Relaxed structures: PdTe2

One point defect at a time was put into PdTe2: Pd vacancy; Pd interstitial; O interstitial. The perfect cell has 27 atoms. Its lattice was held, and the atoms relaxed.

A neutral Pd interstitial in PdTe2 (P-3m1), 27-atom cell, relaxed in PBEsol (VASP):
{"group": "R-3m", "cell": {"a": 12.102, "c": 15.258}, "sites": [["Pd", "3a", 0, 0, 0], ["Pd", "3b", 0, 0, 0.5], ["Pd", "6c", 0, 0, 0.3201], ["Pd", "18f", 0, 0.3353, 0], ["Te", "18h", 0.1066, 0.5533, 0.2509], ["Te", "18h", 0.1074, 0.5537, 0.9056], ["Te", "18h", 0.1109, 0.2218, 0.9105]]}
